Relaxed structures: Pt3NiO8

One point defect at a time was put into a sheet of Pt3NiO8: O vacancy (next to 1 Ni and 2 Pt); Pt vacancy; Ni-on-Pt antisite. The perfect cell has 36 atoms. Its lattice was held, and the atoms relaxed.

A sheet of Pt3NiO8, relaxed in PBEsol (our DFT code):
36
Lattice="0 10.5204 0 -9.1109 -5.2602 0 0 0 14.9737" pbc="T T F"
O -3.037 -1.753 6.507
O -6.074 3.507 6.507
O 0 3.507 6.507
O -7.662 -4.424 6.566
O -6.074 -1.673 6.566
O -7.523 0.836 6.566
O -4.625 0.836 6.566
O -1.449 0.836 6.566
O -3.037 3.587 6.566
O -4.486 6.097 6.566
O -1.588 6.097 6.566
O 0 8.848 6.566
Pt -7.592 -2.63 7.487
Pt -4.555 -2.63 7.487
Ni -6.074 0 7.487
Pt -3.037 0 7.487
Ni 0 0 7.487
Pt -7.592 2.63 7.487
Pt -4.555 2.63 7.487
Pt -1.518 2.63 7.487
Pt -6.074 5.26 7.487
Ni -3.037 5.26 7.487
Pt 0 5.26 7.487
Pt -1.518 7.89 7.487
O -7.523 -0.836 8.407
O -4.625 -0.836 8.407
O -1.449 -0.836 8.407
O -6.074 1.673 8.407
O 0 1.673 8.407
O -7.662 4.424 8.407
O -4.486 4.424 8.407
O -1.588 4.424 8.407
O -3.037 6.933 8.407
O -6.074 -3.507 8.466
O -3.037 1.753 8.466
O 0 7.014 8.466

A sheet of Pt3NiO8, relaxed in r2SCAN (our DFT code):
36
Lattice="0 10.5079 0 -9.1001 -5.2539 0 0 0 14.9737" pbc="T T F"
O -3.033 -1.751 6.5
O -6.067 3.503 6.5
O 0 3.503 6.5
O -7.659 -4.422 6.556
O -6.067 -1.664 6.556
O -7.508 0.832 6.556
O -4.626 0.832 6.556
O -1.441 0.832 6.556
O -3.033 3.59 6.556
O -4.475 6.086 6.556
O -1.592 6.086 6.556
O 0 8.844 6.556
Pt -7.583 -2.627 7.487
Pt -4.55 -2.627 7.487
Ni -6.067 0 7.487
Pt -3.033 0 7.487
Ni 0 0 7.487
Pt -7.583 2.627 7.487
Pt -4.55 2.627 7.487
Pt -1.517 2.627 7.487
Pt -6.067 5.254 7.487
Ni -3.033 5.254 7.487
Pt 0 5.254 7.487
Pt -1.517 7.881 7.487
O -7.508 -0.832 8.418
O -4.626 -0.832 8.418
O -1.441 -0.832 8.418
O -6.067 1.664 8.418
O 0 1.664 8.418
O -7.659 4.422 8.418
O -4.475 4.422 8.418
O -1.592 4.422 8.418
O -3.033 6.918 8.418
O -6.067 -3.503 8.474
O -3.033 1.751 8.474
O 0 7.005 8.474

A sheet of Pt3NiO8, relaxed in AM05 (SIESTA):
36
Lattice="0 10.5226 0 -9.1128 -5.2613 0 0 0 14.9737" pbc="T T F"
O -3.038 -1.754 6.499
O -6.075 3.508 6.499
O 0 3.508 6.499
O -7.66 -4.422 6.556
O -6.075 -1.678 6.556
O -7.528 0.839 6.556
O -4.622 0.839 6.556
O -1.453 0.839 6.556
O -3.038 3.583 6.556
O -4.491 6.1 6.556
O -1.584 6.1 6.556
O 0 8.845 6.556
Pt -7.594 -2.631 7.487
Pt -4.556 -2.631 7.487
Ni -6.075 0 7.487
Pt -3.038 0 7.487
Ni 0 0 7.487
Pt -7.594 2.631 7.487
Pt -4.556 2.631 7.487
Pt -1.519 2.631 7.487
Pt -6.075 5.261 7.487
Ni -3.038 5.261 7.487
Pt 0 5.261 7.487
Pt -1.519 7.892 7.487
O -7.528 -0.839 8.418
O -4.622 -0.839 8.418
O -1.453 -0.839 8.418
O -6.075 1.678 8.418
O 0 1.678 8.418
O -7.66 4.422 8.418
O -4.491 4.422 8.418
O -1.584 4.422 8.418
O -3.038 6.939 8.418
O -6.075 -3.508 8.475
O -3.038 1.754 8.475
O 0 7.015 8.475

A neutral O vacancy (next to 1 Ni and 2 Pt) in a sheet of Pt3NiO8, 36-atom cell, relaxed in PBEsol (our DFT code):
35
Lattice="0 10.5204 0 -9.1109 -5.2602 0 0 0 14.9737" pbc="T T F"
O 0 3.526 6.442
O -3.049 -1.758 6.532
O -6.062 3.502 6.532
O -7.706 -4.427 6.589
O -6.058 -1.668 6.579
O -7.502 0.845 6.551
O -4.602 0.848 6.579
O -1.405 0.833 6.589
O -3.053 3.592 6.579
O -4.509 6.109 6.579
O -1.609 6.105 6.551
O 0 8.789 6.555
Pt 0 5.271 7.445
Pt -7.686 -2.648 7.459
Pt -4.58 -2.627 7.509
Ni -6.07 0.003 7.485
Pt -3.02 0.002 7.501
Ni 0 0.009 7.482
Pt -7.589 2.627 7.493
Pt -4.531 2.634 7.509
Pt -1.425 2.612 7.459
Pt -6.091 5.262 7.501
Ni -3.04 5.263 7.485
Pt -1.522 7.887 7.493
O -7.551 -0.842 8.368
O -4.622 -0.823 8.418
O -6.061 1.675 8.411
O -7.674 4.42 8.42
O -4.489 4.437 8.418
O -1.56 4.418 8.368
O -3.05 6.936 8.411
O -1.437 9.68 8.42
O -6.138 -3.499 8.462
O -2.973 1.761 8.462
O 0 6.999 8.458

A neutral O vacancy (next to 1 Ni and 2 Pt) in a sheet of Pt3NiO8, 36-atom cell, relaxed in r2SCAN (our DFT code):
35
Lattice="0 10.5079 0 -9.1001 -5.2539 0 0 0 14.9737" pbc="T T F"
O 0 3.522 6.433
O -3.046 -1.757 6.524
O -7.486 0.841 6.539
O -6.054 3.497 6.524
O -1.614 6.095 6.539
O 0 8.788 6.544
O -7.702 -4.424 6.579
O -6.052 -1.661 6.568
O -4.604 0.843 6.57
O -1.398 0.83 6.579
O -3.048 3.593 6.568
O -4.496 6.097 6.57
Pt 0 5.266 7.444
Pt -7.675 -2.642 7.461
Pt -4.574 -2.624 7.51
Ni -6.062 0.004 7.486
Pt -3.017 0.002 7.501
Pt -7.579 2.623 7.492
Pt -4.526 2.63 7.51
Pt -1.425 2.612 7.461
Pt -6.083 5.256 7.501
Ni -3.038 5.258 7.486
Pt -1.521 7.877 7.492
Ni 0 10.507 7.479
O -7.535 -0.832 8.379
O -4.622 -0.819 8.43
O -6.056 1.664 8.424
O -7.668 4.416 8.431
O -4.478 4.435 8.43
O -1.565 4.422 8.379
O -3.044 6.918 8.424
O -1.433 9.67 8.431
O -6.128 -3.495 8.472
O -2.972 1.759 8.472
O 0 6.989 8.464

A neutral Pt vacancy in a sheet of Pt3NiO8, 36-atom cell, spin-polarized, relaxed in AM05 (SIESTA):
35
Lattice="0 10.5226 0 -9.1128 -5.2613 0 0 0 14.9737" pbc="T T F"
O -0.129 3.582 6.436
O -3.069 -1.763 6.536
O -5.895 -1.527 6.511
O -1.445 0.802 6.523
O -7.492 0.85 6.523
O -6.083 3.539 6.536
O -7.701 5.869 6.511
O -4.55 6.134 6.547
O -4.588 0.883 6.557
O -2.997 3.594 6.577
O -1.573 6.06 6.577
O -0.021 8.793 6.557
Pt -4.65 -2.605 7.505
Pt -9.044 -0.068 7.469
Ni -6.065 0.018 7.487
Pt -3.038 0 7.487
Pt -7.594 2.631 7.487
Pt -1.426 2.605 7.469
Pt -4.538 2.663 7.487
Pt -6.144 5.329 7.505
Ni -3.038 5.261 7.487
Pt -1.537 7.86 7.487
Ni -0.01 10.505 7.487
O -9.106 1.722 8.437
O -6.054 1.729 8.416
O -3.007 1.763 8.437
O -1.525 4.388 8.427
O -4.502 4.462 8.397
O -3.078 6.929 8.397
O -1.487 9.64 8.416
O -4.631 -0.802 8.45
O -7.488 -0.607 8.463
O -0.18 1.527 8.463
O -7.696 4.411 8.45
O -5.947 6.941 8.538

A neutral Ni-on-Pt antisite in a sheet of Pt3NiO8, 36-atom cell, relaxed in PBEsol (our DFT code):
36
Lattice="0 10.5204 0 -9.1109 -5.2602 0 0 0 14.9737" pbc="T T F"
O -3.052 -1.761 6.523
O -6.075 3.524 6.523
O -7.66 -4.329 6.591
O -9.017 -1.808 6.553
O -6.155 -1.722 6.591
O -7.516 0.823 6.572
O -4.629 0.835 6.572
O -1.433 0.838 6.572
O -3.019 3.577 6.582
O -4.509 6.11 6.564
O -1.57 6.086 6.582
O -0.001 8.852 6.572
Ni -9.093 -5.229 7.487
Ni -7.592 -2.63 7.487
Pt -4.601 -2.624 7.483
Pt -9.083 -0.037 7.491
Ni -6.092 -0.031 7.487
Pt -3.037 0 7.487
Pt -7.592 2.63 7.487
Pt -4.555 2.632 7.487
Pt -1.473 2.624 7.491
Pt -6.102 5.297 7.483
Ni -3.037 5.26 7.487
Pt -1.519 7.889 7.487
O -9.03 -3.538 8.383
O -6.168 -3.453 8.421
O -7.525 -0.931 8.383
O -4.641 -0.838 8.402
O -1.445 -0.835 8.402
O -6.073 1.668 8.402
O -7.669 4.438 8.402
O -4.504 4.434 8.392
O -1.565 4.41 8.41
O -3.055 6.943 8.392
O -3.022 1.761 8.451
O 0.001 6.996 8.451

A neutral Ni-on-Pt antisite in a sheet of Pt3NiO8, 36-atom cell, relaxed in r2SCAN (our DFT code):
36
Lattice="0 10.5079 0 -9.1001 -5.2539 0 0 0 14.9737" pbc="T T F"
O -9 -1.809 6.548
O -3.049 -1.76 6.515
O -6.067 3.52 6.515
O -7.656 -4.323 6.579
O -6.151 -1.716 6.579
O -7.501 0.817 6.564
O -4.631 0.828 6.561
O -1.425 0.834 6.564
O -3.016 3.579 6.572
O -4.496 6.098 6.554
O -1.574 6.076 6.572
O 0.001 8.851 6.561
Ni -9.082 -5.223 7.487
Ni -7.583 -2.627 7.487
Pt -4.597 -2.622 7.482
Pt -9.072 -0.038 7.492
Ni -6.085 -0.031 7.487
Pt -3.033 0 7.487
Pt -7.583 2.627 7.487
Pt -4.549 2.629 7.487
Pt -1.47 2.622 7.492
Pt -6.095 5.292 7.482
Ni -3.033 5.254 7.487
Pt -1.518 7.879 7.487
O -9.015 -3.538 8.395
O -6.167 -3.445 8.426
O -7.511 -0.931 8.395
O -4.642 -0.834 8.41
O -1.436 -0.828 8.412
O -6.067 1.657 8.412
O -7.666 4.437 8.41
O -4.493 4.432 8.402
O -1.571 4.41 8.419
O -3.051 6.929 8.402
O -3.018 1.76 8.458
O 0.001 6.987 8.458

A neutral Ni-on-Pt antisite in a sheet of Pt3NiO8, 36-atom cell, relaxed in AM05 (SIESTA):
36
Lattice="0 10.5226 0 -9.1128 -5.2613 0 0 0 14.9737" pbc="T T F"
O -9.022 -1.806 6.543
O -3.053 -1.761 6.514
O -6.076 3.525 6.514
O -7.661 -4.334 6.58
O -6.152 -1.721 6.58
O -7.52 0.825 6.561
O -4.626 0.838 6.561
O -1.437 0.838 6.561
O -3.019 3.575 6.571
O -4.513 6.113 6.555
O -1.568 6.089 6.571
O -0.001 8.849 6.561
Ni -9.096 -5.233 7.487
Ni -7.594 -2.631 7.487
Pt -4.602 -2.624 7.484
Pt -9.085 -0.036 7.49
Ni -6.092 -0.029 7.487
Pt -3.038 0 7.487
Pt -7.594 2.631 7.487
Pt -4.555 2.633 7.487
Pt -1.474 2.624 7.49
Pt -6.103 5.297 7.484
Ni -3.038 5.261 7.487
Pt -1.52 7.89 7.487
O -9.036 -3.54 8.394
O -6.166 -3.455 8.431
O -7.527 -0.927 8.394
O -4.638 -0.838 8.412
O -6.074 1.674 8.413
O -7.668 4.436 8.412
O -4.508 4.434 8.402
O -1.562 4.41 8.418
O -3.056 6.948 8.402
O -1.449 9.685 8.413
O -9.112 1.737 8.459
O -3.022 1.761 8.459
